Relaxed structures: Ge2PBr

In a sheet of Ge2PBr, one Br atom in 8 was replaced by Se, Te or I. All runs used one cell of 32 atoms, in which the atoms and the in-plane lattice relaxed.

Se substituting for Br in a sheet of Ge2PBr, 1 in 8, relaxed in PBEsol (GPAW):
32
Lattice="7.4294 4.4119 0 -7.4294 4.4119 0 0 0 21.5245" pbc="T T F"
Br -3.728 4.295 6.521
Br -0.006 4.309 6.509
Br 3.721 4.309 6.509
Br 0.013 8.707 6.521
Ge -1.859 2.897 7.795
Ge 1.857 2.905 7.781
Ge -1.855 7.309 7.795
Ge 1.857 7.303 7.824
Ge 0.003 1.553 9.513
Ge -3.718 5.965 9.513
Ge -0.008 5.955 9.544
Ge 3.722 5.955 9.544
P -1.868 4.444 9.706
P 1.857 4.449 9.699
P 5.582 4.444 9.706
P -5.572 4.454 9.725
P -3.703 2.233 11.837
P -0.005 2.267 11.785
P 3.719 2.267 11.785
P -0.012 6.645 11.837
Ge -5.572 3.722 12.031
Ge -1.862 3.774 12.031
Ge 1.857 3.754 12.011
Ge 5.577 3.774 12.031
Ge 0.186 0.803 13.753
Ge -0.034 5.082 13.752
Ge 3.749 5.082 13.752
Ge -3.9 5.215 13.753
Se 1.857 2.205 14.869
Br -1.852 2.091 14.984
Br -1.862 6.503 14.984
Br 1.857 6.515 14.99

Te substituting for Br in a sheet of Ge2PBr, 1 in 8, spin-polarized, relaxed in PBEsol (GPAW):
32
Lattice="7.4505 4.4406 0 -7.4505 4.4406 0 0 0 21.5245" pbc="T T F"
Br -3.736 4.317 6.535
Br -0.005 4.329 6.517
Br 3.73 4.329 6.517
Br 0.01 8.757 6.535
Ge -1.868 2.929 7.819
Ge 1.863 2.938 7.782
Ge -1.857 7.37 7.819
Ge 1.863 7.369 7.833
Ge 0.005 1.562 9.505
Ge -3.73 6.002 9.505
Ge -0.01 6.001 9.53
Ge 3.736 6.001 9.53
P -5.588 4.492 9.73
P -1.872 4.486 9.717
P 1.863 4.498 9.682
P 5.597 4.486 9.717
P -3.722 2.248 11.825
P -0.001 2.296 11.775
P 3.726 2.296 11.775
P -0.004 6.689 11.825
Ge -5.588 3.749 12.031
Ge -1.879 3.786 12.03
Ge 1.863 3.789 11.982
Ge 5.605 3.786 12.03
Ge 0.122 0.806 13.704
Ge -0.002 5.09 13.718
Ge 3.727 5.09 13.718
Ge -3.848 5.247 13.704
Br -1.896 2.055 14.977
Br -1.829 6.496 14.977
Br 1.863 6.504 14.989
Te 1.863 2.305 15.056

I substituting for Br in a sheet of Ge2PBr, 1 in 8, relaxed in PBEsol (GPAW):
32
Lattice="7.4703 4.4284 0 -7.4703 4.4284 0 0 0 21.5245" pbc="T T F"
Br -3.733 4.324 6.53
Br 0.002 4.322 6.527
Br 3.733 4.322 6.527
Br -0.002 8.753 6.53
Ge -1.868 2.915 7.795
Ge 1.868 2.914 7.793
Ge -1.867 7.344 7.795
Ge 1.868 7.345 7.799
Ge 0 1.563 9.515
Ge -3.735 5.991 9.515
Ge 0.002 5.993 9.514
Ge 3.734 5.993 9.514
P -5.603 4.48 9.702
P -1.866 4.48 9.698
P 1.868 4.479 9.696
P 5.601 4.48 9.698
P -3.739 2.268 11.81
P -0.002 2.261 11.817
P 3.737 2.261 11.817
P 0.004 6.696 11.81
Ge -5.603 3.786 12.003
Ge -1.868 3.775 11.993
Ge 1.868 3.769 11.99
Ge 5.603 3.775 11.993
Ge -0.04 0.696 13.72
Ge -3.695 5.124 13.72
Ge 0.019 5.115 13.706
Ge 3.716 5.115 13.706
Br -1.907 2.101 14.982
Br -1.828 6.529 14.982
Br 1.868 6.527 14.983
I 1.868 2.216 15.21
